Relaxed structures: ScVSi2

Films of ScVSi2 with (010) faces were cut to different thicknesses. Each has the bulk's composition, and bare surfaces. Indices refer to the conventional cell of the ordered crystal (Pmc21). The in-plane lattice was held at the bulk's, and all atoms relaxed.

The (010) surface of ScVSi2 (Pmc21), 5.0 Å film, relaxed in PBEsol (Quantum ESPRESSO):
8
Lattice="6.5355 0 0 0 3.6391 0 0 0 16.854" pbc="T T F"
Si 3.198 0 6.325
Sc 1.038 1.82 6.548
Si 3.545 1.82 7.819
V 5.29 0 8.063
V 2.022 0 8.791
Si 0.278 1.82 9.035
Sc 4.306 1.82 10.306
Si 6.466 0 10.529

The (010) surface of ScVSi2 (Pmc21), 10.1 Å film, relaxed in PBEsol (Quantum ESPRESSO):
16
Lattice="6.5355 0 0 0 3.6391 0 0 0 21.8825" pbc="T T F"
Si 3.177 0 6.377
Sc 1.049 1.82 6.475
Si 3.507 1.82 7.821
V 5.348 0 7.98
Si 0.316 1.82 8.934
V 2.085 0 9.034
Sc 4.392 1.82 10.262
Si 6.268 0 10.382
Si 3.001 0 11.501
Sc 1.124 1.82 11.62
V 5.352 0 12.848
Si 3.584 1.82 12.948
V 2.081 0 13.902
Si 0.239 1.82 14.061
Sc 4.316 1.82 15.407
Si 6.445 0 15.506

The (010) surface of ScVSi2 (Pmc21), 15.1 Å film, relaxed in PBEsol (Quantum ESPRESSO):
24
Lattice="6.5355 0 0 0 3.6391 0 0 0 26.9109" pbc="T T F"
Si 3.175 0 6.384
Sc 1.042 1.82 6.471
Si 3.498 1.82 7.83
V 5.338 0 7.972
Si 0.306 1.82 8.928
V 2.082 0 9.047
Sc 4.39 1.82 10.275
Si 6.267 0 10.374
Si 3.007 0 11.517
Sc 1.15 1.82 11.565
V 5.388 0 12.853
Si 3.571 1.82 12.929
Si 0.303 1.82 13.982
V 2.12 0 14.058
Sc 4.418 1.82 15.346
Si 6.275 0 15.394
Si 2.999 0 16.537
Sc 1.122 1.82 16.636
V 5.349 0 17.864
Si 3.574 1.82 17.983
V 2.07 0 18.939
Si 0.23 1.82 19.081
Sc 4.31 1.82 20.44
Si 6.442 0 20.527
